Relaxed structures: ZrTiC2

Films of ZrTiC2 with (11-20) faces were cut to different thicknesses. Each has the bulk's composition, and bare surfaces. Indices refer to the conventional cell of the ordered crystal (R-3m). On the cubic axes of the simpler crystal in which Ti and Zr aren't told apart, (11-20) is of the type {110}. The in-plane lattice was held at the bulk's, and all atoms relaxed.

ZrTiC2 (R-3m), relaxed in r2SCAN:
{"group": "R-3m", "cell": {"a": 3.209, "c": 15.635}, "sites": [["C", "6c", 0, 0, 0.2552], ["Ti", "3a", 0, 0, 0], ["Zr", "3b", 0, 0, 0.5]]}

The (11-20) surface of ZrTiC2 (R-3m), 4.8 Å film, relaxed in r2SCAN:
12
Lattice="5.5313 0.0008 0 -1.8625 5.2368 0 0 0 16.182" pbc="T T F"
Zr 2.766 0 6.519
C 0.771 1.326 6.536
C 2.898 3.911 6.536
Ti -0.931 2.618 6.705
Ti 0 0 8.091
C 3.702 1.273 8.091
Zr 1.834 2.619 8.091
C -0.034 3.965 8.091
Ti -0.931 2.618 9.477
C 0.771 1.326 9.646
C 2.898 3.911 9.646
Zr 2.766 0 9.663

The (11-20) surface of ZrTiC2 (R-3m), 6.4 Å film, relaxed in r2SCAN:
16
Lattice="5.5313 0.0008 0 -1.8625 5.2368 0 0 0 17.7731" pbc="T T F"
Zr 2.766 0 6.498
C 0.77 1.334 6.59
C 2.899 3.904 6.59
Ti -0.931 2.618 6.76
Ti 0 0 7.897
C 3.706 1.27 7.96
Zr 1.834 2.619 8.021
C -0.037 3.967 7.96
Zr 2.766 0 9.752
C 0.894 1.349 9.813
C 2.775 3.889 9.813
Ti -0.931 2.618 9.876
Ti 0 0 11.013
C 3.83 1.285 11.183
C -0.161 3.952 11.183
Zr 1.834 2.619 11.275

The (11-20) surface of ZrTiC2 (R-3m), 8.0 Å film, relaxed in r2SCAN:
20
Lattice="5.5313 0.0008 0 -1.8625 5.2368 0 0 0 19.3641" pbc="T T F"
Zr 2.766 0 6.508
C 0.761 1.323 6.528
C 2.908 3.914 6.528
Ti -0.931 2.618 6.724
Ti 0 0 8.042
C 3.722 1.296 8.016
Zr 1.834 2.619 8.045
C -0.053 3.941 8.016
Zr 2.766 0 9.682
C 0.839 1.298 9.682
Ti -0.931 2.618 9.682
C 2.829 3.939 9.682
Ti 0 0 11.322
C 3.722 1.296 11.348
Zr 1.834 2.619 11.319
C -0.053 3.941 11.348
Ti -0.931 2.618 12.64
C 0.761 1.323 12.836
C 2.908 3.914 12.836
Zr 2.766 0 12.856

The (11-20) surface of ZrTiC2 (R-3m), 9.5 Å film, relaxed in r2SCAN:
24
Lattice="5.5313 0.0008 0 -1.8625 5.2368 0 0 0 20.9551" pbc="T T F"
Zr 2.766 0 6.494
C 0.747 1.342 6.557
C 2.922 3.896 6.557
Ti -0.931 2.618 6.736
Ti 0 0 7.983
C 3.704 1.275 7.972
Zr 1.834 2.619 8.013
C -0.035 3.962 7.972
Zr 2.766 0 9.691
C 0.837 1.288 9.72
C 2.832 3.949 9.72
Ti -0.931 2.618 9.803
Ti 0 0 11.153
C 3.763 1.331 11.235
C -0.094 3.907 11.235
Zr 1.834 2.619 11.264
Zr 2.766 0 12.942
C 0.896 1.344 12.983
Ti -0.931 2.618 12.973
C 2.773 3.894 12.983
Ti 0 0 14.22
C 3.853 1.277 14.398
C -0.184 3.96 14.398
Zr 1.834 2.619 14.461

The (11-20) surface of ZrTiC2 (R-3m), 9.5 Å film, relaxed in PBEsol:
24
Lattice="5.4824 0 0 -1.8468 5.1928 0 0 0 20.9551" pbc="T T F"
Zr 2.741 0 6.536
C 0.749 1.319 6.579
C 2.887 3.874 6.579
Ti -0.923 2.596 6.758
Ti 0 0 8.042
C 3.683 1.274 8.017
Zr 1.818 2.596 8.049
C -0.047 3.919 8.017
Zr 2.741 0 9.699
C 0.826 1.275 9.709
C 2.81 3.918 9.709
Ti -0.923 2.596 9.777
Ti 0 0 11.178
C 3.733 1.322 11.246
C -0.098 3.871 11.246
Zr 1.818 2.596 11.256
Zr 2.741 0 12.906
C 0.876 1.323 12.938
Ti -0.923 2.596 12.913
C 2.759 3.87 12.938
Ti 0 0 14.197
C 3.81 1.278 14.376
Zr 1.818 2.596 14.419
C -0.174 3.915 14.376
